Crystal record: VNi2Si3 (I-42d)

This crystal was modelled from VNi2Si3 (P-4m2; itself made from NiSi2 by substitution) by rearranging the Si and V atoms into a pattern of space group I-42d.

We optimised the atoms and lattice with plane-wave r2SCAN in VASP, keeping the symmetry. For comparison we relaxed it with PBEsol (VASP) and the machine-learned potential SevenNet-l3i5.

Computing times, on virtual CPUs of a shared Intel Xeon server
Method | k-points | One run
r2SCAN (VASP) | 6×6×6 | not given
r2SCAN (GPAW) | 6×6×6 | 9.6 min on 8 CPUs
PBEsol (VASP) | 6×6×6 | not given
v2-sregTM (VASP) | 6×6×6 | not given
SevenNet-l3i5 | n/a | under 1 s on 1 CPU
PBEsol+DMFT (w2dynamics) | 8×8×8 | not given
One run is the wall time to compute the 12-atom cell from scratch, at fixed geometry with those k-points, plus any analysis of its bands, orbitals and charges, which differs between methods. DMFT's k-points and times are for primitive cells, which can have fewer atoms, and one run covers its bands and all the iterations of its loop.

r2SCAN tends to overstate a metal's moments. Bulk VNi2Si3 (I-42d order) was computed with parallel spins. At its relaxed geometry under PBEsol, one antiparallel start ends within 15 meV per magnetic atom, so the true order is left open. That test may not hold for r2SCAN, which finds much larger moments.

data_VNi2Si3
_symmetry_space_group_name_H-M 'I-42d'
_symmetry_Int_Tables_number 122
_cell_length_a 5.427
_cell_length_b 5.427
_cell_length_c 10.821
_cell_angle_alpha 90
_cell_angle_beta 90
_cell_angle_gamma 90
loop_
_atom_site_label
_atom_site_fract_x
_atom_site_fract_y
_atom_site_fract_z
Si1 0 0 0.2527
Si2 0 0 0
V1 0 0 0.5
Ni1 0.2399 0.25 0.125

Property | Method and value
Formation energy (eV/atom) | r2SCAN gives −0.354, PBEsol gives −0.403, SevenNet-l3i5 gives −0.351
Spin moment per atom (μB) | r2SCAN gives 0.17, PBEsol gives 0.13
Volume per atom (Å³) | r2SCAN gives 13.28, PBEsol gives 13.20, SevenNet-l3i5 gives 13.35
Bulk modulus (GPa) | SevenNet-l3i5 gives 188

It has no band gap in r2SCAN, and the states at the Fermi level are mainly V d and Ni d. Dynamical mean-field theory (PBEsol+DMFT in w2dynamics; U = 8.5 eV and J = 0.93 eV on Ni d; U = 4.9 eV and J = 0.64 eV on V d) describes the paramagnet at 600 K. Such results depend on U and J. The paramagnet is a Fermi liquid. It has a mass enhancement of 1.5 and unscreened d moments of up to 0.8 μB.

At 0 K, SevenNet-l3i5 finds no imaginary vibration in a supercell of 48 atoms.